Relaxed structures: CeO2

In CeO2, one Ce atom in 16 was replaced by Sr or Pr. All runs used one cell of 48 atoms, in which the atoms and the lattice relaxed.

CeO2 (Fm-3m), relaxed in BEEF-vdW (VASP):
{"group": "Fm-3m", "cell": {"a": 5.5}, "sites": [["Ce", "4a", 0, 0, 0], ["O", "8c", 0.25, 0.25, 0.25]]}

Pr substituting for Ce in CeO2 (Fm-3m), 1 in 16, spin-polarized, relaxed in PBEsol (our DFT code):
{"group": "Im-3m", "cell": {"a": 10.792}, "sites": [["Ce", "6b", 0, 0, 0.5], ["Ce", "24h", 0, 0.2498, 0.2498], ["O", "16f", 0.1246, 0.1246, 0.1246], ["O", "48k", 0.125, 0.125, 0.3749], ["Pr", "2a", 0, 0, 0]]}

Pr substituting for Ce in CeO2 (Fm-3m), 1 in 16, spin-polarized, relaxed in BEEF-vdW (VASP):
{"group": "Im-3m", "cell": {"a": 10.998}, "sites": [["Ce", "6b", 0, 0, 0.5], ["Ce", "24h", 0, 0.25, 0.25], ["O", "16f", 0.1249, 0.1249, 0.1249], ["O", "48k", 0.125, 0.125, 0.375], ["Pr", "2a", 0, 0, 0]]}

Pr substituting for Ce in CeO2 (Fm-3m), 1 in 16, spin-polarized, relaxed in r2SCAN (VASP):
{"group": "Im-3m", "cell": {"a": 10.868}, "sites": [["Ce", "6b", 0, 0, 0.5], ["Ce", "24h", 0, 0.2499, 0.2499], ["O", "16f", 0.1249, 0.1249, 0.1249], ["O", "48k", 0.125, 0.125, 0.3749], ["Pr", "2a", 0, 0, 0]]}
